InGaSbBi (R3m)

InGaSbBi was modelled from Al2SbBi (R3m; itself made from AlSb by substitution) by replacing Al by In, then making a 1 + 1 superlattice of In and Ga (0001) planes ({111} on the underlying cubic axes).

Method
The geometry is from PBEsol (our DFT code, 420 eV cutoff) under symmetry constraints. Single-point runs followed with r2SCAN (VASP). Values from the machine-learned potential PET-MAD-S 1.6 follow a separate relaxation.

Computing times, on virtual CPUs of a shared Intel Xeon (Granite Rapids) server
Method | k-points | One run
PBEsol (our DFT code) | 8×8×8 | 80 s on 1 CPU
r2SCAN (VASP) | 8×8×8 | not given
HSE06 (our DFT code) | 4×4×4 | 2.3 min on 1 CPU
PET-MAD-S 1.6 | n/a | under 1 s on 1 CPU
One run is the wall time to compute the 4-atom cell from scratch, at fixed geometry with those k-points, plus any analysis of its bands, orbitals and charges, which differs between methods.

The density of states is a broadened average over interpolated bands, and can be 20% or more from the value at the Fermi level itself.

Properties
Method | Formation energy (eV/atom) | Volume per atom (Å³) | Bulk modulus (GPa) | Density of states within 0.4 eV of E_F (states/eV per atom)
PBEsol | 0.015 | 33.17 | n/a | 0.13
PET-MAD-S 1.6 | −0.110 | 33.65 | 39 | n/a
r2SCAN | n/a | n/a | n/a | 0.09

It has no band gap in PBEsol.

Stability
At 0 K, PBEsol finds no imaginary vibration at the zone centre.

Structure
The crystal is trigonal (R3m). Its primitive cell in POSCAR format:
InGaSbBi
1.0
4.5279 0 0
-2.2639 3.9213 0
0 2.6142 7.4717
Ga In Sb Bi
1 1 1 1
Direct
0.0026 0.0052 0.9923
0.4965 0.993 0.5105
0.3706 0.7411 0.8883
0.8804 0.7607 0.3589